Computed properties of Cs2CaMnBr6 (P-3m1)

This crystal was modelled from Cs2SrMnBr6 (P-3m1) by replacing Sr by Ca.

The geometry is from HSE06 (our DFT code, 420 eV cutoff) under symmetry constraints. Values from r2SCAN (our DFT code) and the machine-learned potential PET-OMat-S follow a separate relaxation.

Computing times, on virtual CPUs of a shared Intel Xeon server
Method | k-points | One run
HSE06 (our DFT code) | 3×3×3 | 2.1 min on 2 CPUs
r2SCAN (our DFT code) | 4×4×4 | 2.6 min on 1 CPU
MGGAC (VASP) | 4×4×4 | not given
r2SCAN+rVV10 (our DFT code) | 4×4×4 | 69 s on 1 CPU
r2SCANh (VASP) | 2×2×2 | not given
PET-OMat-S | n/a | under 1 s on 1 CPU
PBEsol+DMFT (w2dynamics) | 6×6×6 | not given
One run is the wall time to compute the 10-atom cell from scratch, at fixed geometry with those k-points, plus any analysis of its bands, orbitals and charges, which differs between methods. Semilocal runs correct the energies, forces and stresses of HSE06 (our DFT code) for a coarse k-mesh, and a single run's time leaves them out. DMFT's k-points and times are for primitive cells, which can have fewer atoms, and one run covers its bands and all the iterations of its loop.

The formation energy's elemental references include the Br2 molecule and antiferromagnetic fcc Mn. The HSE06 k-mesh is coarse, which can put its gap about 0.05 eV off. Bulk Cs2CaMnBr6 was computed with parallel spins. At its relaxed geometry under PBEsol, the lower of two antiparallel starts ends within 15 meV per magnetic atom, so the true order is left open.

The crystal is trigonal (P-3m1). Its primitive cell in extended XYZ format, in Å:
10
Lattice="7.8663 0 0 -3.9331 6.8124 0 0 0 6.9534" pbc="T T T"
Mn 0 0 3.477
Br -2.04 5.719 5.09
Br 5.973 1.093 1.864
Br 0 2.186 5.09
Br 3.933 4.626 1.864
Br 2.04 5.719 5.09
Br 1.893 1.093 1.864
Ca 0 0 0
Cs 0 4.542 2.01
Cs 3.933 2.271 4.944

Band gap (eV): HSE06 gives 4.53, r2SCAN gives 3.00
Formation energy (eV/atom): HSE06 gives −1.922, r2SCAN gives −2.040, PET-OMat-S gives −1.754
Spin moment per atom (μB): HSE06 gives 0.50, r2SCAN gives 0.50
Volume per atom (Å³): HSE06 gives 37.26, r2SCAN gives 35.73, PET-OMat-S gives 37.74
Bulk modulus (GPa): PET-OMat-S gives 9
Harmonic-mean electron mass (m_e): r2SCAN gives 1.754

PBEsol in our DFT code disagrees on the band gap, giving 1.68 eV. Local-orbital LDA in the program SIESTA disagrees on the band gap, giving 1.71 eV. Dynamical mean-field theory (PBEsol+DMFT in w2dynamics; U = 6.8 eV and J = 0.76 eV on Mn d; a static U of 3 eV on Br p) describes the paramagnet at 600 K. Such results depend on U and J, and a gap is typically 0.6 eV off. The paramagnet is an insulator, whose states are 27% Mn d just below the gap and 1% just above. It has a gap of about 4.5 eV and unscreened d moments of up to 4.9 μB.

At 0 K, HSE06 finds no imaginary vibration at the zone centre.